Relaxed structures: YNbO4

In YNbO4, one Nb atom in 8 was replaced by Re, Ir or Bi. All runs used one cell of 48 atoms, in which the atoms and the lattice relaxed.

Re substituting for Nb in YNbO4 (I41/a), 1 in 8, spin-polarized, relaxed in r2SCAN:
{"group": "I-4", "cell": {"a": 7.348, "c": 21.959}, "sites": [["Nb", "2a", 0, 0, 0], ["Nb", "2c", 0, 0.5, 0.25], ["Nb", "2d", 0, 0.5, 0.75], ["Nb", "8g", 0.2492, 0.2508, 0.3755], ["O", "8g", 0.0338, 0.787, 0.4554], ["O", "8g", 0.0344, 0.7123, 0.08], ["O", "8g", 0.0349, 0.7865, 0.955], ["O", "8g", 0.0358, 0.7139, 0.5801], ["O", "8g", 0.0366, 0.2138, 0.3303], ["O", "8g", 0.0368, 0.2862, 0.2052], ["O", "8g", 0.0372, 0.2138, 0.8305], ["O", "8g", 0.0372, 0.2861, 0.7053], ["Re", "2b", 0, 0, 0.5], ["Y", "4e", 0, 0, 0.2499], ["Y", "4f", 0, 0.5, 0.5005], ["Y", "8g", 0.2492, 0.2502, 0.625]]}

Re substituting for Nb in YNbO4 (I41/a), 1 in 8, spin-polarized, relaxed in PBEsol:
{"group": "I-4", "cell": {"a": 7.309, "c": 21.759}, "sites": [["Nb", "2a", 0, 0, 0], ["Nb", "2c", 0, 0.5, 0.25], ["Nb", "2d", 0, 0.5, 0.75], ["Nb", "8g", 0.249, 0.2509, 0.3755], ["O", "8g", 0.032, 0.7859, 0.4548], ["O", "8g", 0.0332, 0.7136, 0.0795], ["O", "8g", 0.0333, 0.7854, 0.9544], ["O", "8g", 0.0349, 0.7161, 0.5794], ["O", "8g", 0.0352, 0.2852, 0.2046], ["O", "8g", 0.0353, 0.2154, 0.3297], ["O", "8g", 0.0355, 0.285, 0.7047], ["O", "8g", 0.036, 0.2154, 0.8299], ["Re", "2b", 0, 0, 0.5], ["Y", "4e", 0, 0, 0.2498], ["Y", "4f", 0, 0.5, 0.5005], ["Y", "8g", 0.2491, 0.2502, 0.625]]}

Re substituting for Nb in YNbO4 (I41/a), 1 in 8, spin-polarized, relaxed in HSE06:
{"group": "I-4", "cell": {"a": 7.332, "c": 21.955}, "sites": [["Nb", "2a", 0, 0, 0], ["Nb", "2c", 0, 0.5, 0.25], ["Nb", "2d", 0, 0.5, 0.75], ["Nb", "8g", 0.2492, 0.2507, 0.3756], ["O", "8g", 0.0347, 0.7876, 0.4556], ["O", "8g", 0.0354, 0.7116, 0.0804], ["O", "8g", 0.0359, 0.7874, 0.9553], ["O", "8g", 0.0367, 0.713, 0.5804], ["O", "8g", 0.0376, 0.2128, 0.3307], ["O", "8g", 0.038, 0.2872, 0.2056], ["O", "8g", 0.0382, 0.2128, 0.8308], ["O", "8g", 0.0383, 0.2871, 0.7057], ["Re", "2b", 0, 0, 0.5], ["Y", "4e", 0, 0, 0.2499], ["Y", "4f", 0, 0.5, 0.5005], ["Y", "8g", 0.2492, 0.2502, 0.6251]]}

Ir substituting for Nb in YNbO4 (I41/a), 1 in 8, relaxed in r2SCAN:
{"group": "I-4", "cell": {"a": 7.345, "c": 21.968}, "sites": [["Ir", "2b", 0, 0, 0.5], ["Nb", "2a", 0, 0, 0], ["Nb", "2c", 0, 0.5, 0.25], ["Nb", "2d", 0, 0.5, 0.75], ["Nb", "8g", 0.2477, 0.251, 0.3765], ["O", "8g", 0.0285, 0.7856, 0.4545], ["O", "8g", 0.0321, 0.7111, 0.0798], ["O", "8g", 0.033, 0.7867, 0.9547], ["O", "8g", 0.0342, 0.7135, 0.58], ["O", "8g", 0.0372, 0.2139, 0.3304], ["O", "8g", 0.0383, 0.2862, 0.2054], ["O", "8g", 0.0389, 0.2859, 0.7056], ["O", "8g", 0.0392, 0.2138, 0.831], ["Y", "4e", 0, 0, 0.2496], ["Y", "4f", 0, 0.5, 0.5011], ["Y", "8g", 0.2486, 0.251, 0.6253]]}

Ir substituting for Nb in YNbO4 (I41/a), 1 in 8, relaxed in PBEsol:
{"group": "I-4", "cell": {"a": 7.306, "c": 21.77}, "sites": [["Ir", "2b", 0, 0, 0.5], ["Nb", "2a", 0, 0, 0], ["Nb", "2c", 0, 0.5, 0.25], ["Nb", "2d", 0, 0.5, 0.75], ["Nb", "8g", 0.2474, 0.251, 0.3766], ["O", "8g", 0.0261, 0.7844, 0.4538], ["O", "8g", 0.0308, 0.7124, 0.0793], ["O", "8g", 0.0311, 0.7857, 0.9541], ["O", "8g", 0.0329, 0.7155, 0.5793], ["O", "8g", 0.0361, 0.2155, 0.3298], ["O", "8g", 0.0368, 0.2851, 0.2048], ["O", "8g", 0.0374, 0.2848, 0.7051], ["O", "8g", 0.0383, 0.2154, 0.8305], ["Y", "4e", 0, 0, 0.2495], ["Y", "4f", 0, 0.5, 0.5011], ["Y", "8g", 0.2486, 0.2509, 0.6253]]}

Bi substituting for Nb in YNbO4 (I41/a), 1 in 8, relaxed in r2SCAN:
{"group": "I-4", "cell": {"a": 7.373, "c": 22.004}, "sites": [["Bi", "2b", 0, 0, 0.5], ["Nb", "2a", 0, 0, 0], ["Nb", "2c", 0, 0.5, 0.25], ["Nb", "2d", 0, 0.5, 0.75], ["Nb", "8g", 0.2462, 0.2509, 0.3755], ["O", "8g", 0.0306, 0.7721, 0.4513], ["O", "8g", 0.0336, 0.7164, 0.0807], ["O", "8g", 0.0354, 0.7171, 0.5799], ["O", "8g", 0.0358, 0.7858, 0.9555], ["O", "8g", 0.0366, 0.2145, 0.3293], ["O", "8g", 0.0372, 0.2865, 0.2054], ["O", "8g", 0.0385, 0.2865, 0.7057], ["O", "8g", 0.0398, 0.2144, 0.8307], ["Y", "4e", 0, 0, 0.2496], ["Y", "4f", 0, 0.5, 0.5005], ["Y", "8g", 0.247, 0.7506, 0.874]]}

Bi substituting for Nb in YNbO4 (I41/a), 1 in 8, relaxed in PBEsol:
{"group": "I-4", "cell": {"a": 7.336, "c": 21.818}, "sites": [["Bi", "2b", 0, 0, 0.5], ["Nb", "2a", 0, 0, 0], ["Nb", "2c", 0, 0.5, 0.25], ["Nb", "2d", 0, 0.5, 0.75], ["Nb", "8g", 0.2454, 0.2509, 0.3758], ["O", "8g", 0.027, 0.7702, 0.45], ["O", "8g", 0.032, 0.7183, 0.0801], ["O", "8g", 0.0339, 0.7186, 0.5793], ["O", "8g", 0.0344, 0.7847, 0.955], ["O", "8g", 0.0356, 0.2161, 0.3285], ["O", "8g", 0.0361, 0.2855, 0.2049], ["O", "8g", 0.0374, 0.2853, 0.7052], ["O", "8g", 0.0394, 0.2159, 0.8303], ["Y", "4e", 0, 0, 0.2494], ["Y", "4f", 0, 0.5, 0.5005], ["Y", "8g", 0.2467, 0.7505, 0.8739]]}
